SrAu2GeS2Se2 (P21212)

SrAu2GeS2Se2 was derived from SrAu2GeS2Se2 (C2) by rearranging the S and Se atoms into a pattern of space group P21212.

Method
HSE06: hybrid DFT (VASP), gave the structure
r2SCAN: meta-GGA DFT (VASP), relaxed for itself
SevenNet-0: machine-learned potential, relaxed for itself

Computing times, on virtual CPUs of a shared Intel Xeon server
Method | k-points | One run
HSE06 (VASP) | 3×3×2 | 13 min on 16 CPUs
r2SCAN (VASP) | 4×4×3 | 3.9 min on 6 CPUs
MS2 (VASP) | 4×4×3 | 13 min on 2 CPUs
HSE12s (VASP) | 2×2×2 | 5.6 min on 12 CPUs
SevenNet-0 | n/a | under 1 s on 1 CPU
One run is the wall time to compute the 16-atom cell from scratch, at fixed geometry with those k-points, plus any analysis of its bands, orbitals and charges, which differs between methods. Semilocal runs correct the energies, forces and stresses of HSE06 (VASP) for a coarse k-mesh, and a single run's time leaves them out.

The formation energy's elemental references include the S8 molecule. The HSE06 k-mesh is coarse, which can put its gap about 0.05 eV off.

Structure
data_SrAu2GeS2Se2
_symmetry_space_group_name_H-M 'P21212'
_symmetry_Int_Tables_number 18
_cell_length_a 7.589
_cell_length_b 8.654
_cell_length_c 6.519
_cell_angle_alpha 90
_cell_angle_beta 90
_cell_angle_gamma 90
loop_
_atom_site_label
_atom_site_fract_x
_atom_site_fract_y
_atom_site_fract_z
S1 0.3446 0.3324 0.0454
Se1 0.2081 0.1358 0.5597
Ge1 0 0 0.7615
Sr1 0 0.5 0.1438
Au1 0.8073 0.0284 0.2568

Properties
Property | HSE06 | r2SCAN | SevenNet-0
Band gap (eV) | 2.04 | 1.53 | n/a
Formation energy (eV/atom) | −0.755 | −0.786 | −0.687
Volume per atom (Å³) | 26.76 | 26.23 | 26.80
Bulk modulus (GPa) | n/a | n/a | 14
Harmonic-mean electron mass (m_e) | n/a | 0.450 | n/a
Harmonic-mean hole mass (m_e) | n/a | 0.66 | n/a

In HSE06 the gap is direct in this ordered cell; the valence edge is mainly Au d, Au s and Se p. PBEsol in the program VASP disagrees on the band gap, giving 0.76 eV.

Stability
At 0 K, SevenNet-0 finds no imaginary vibration in a supercell of 32 atoms. In HSE06 another ordering, of space group P21212, lies 19 meV/atom lower.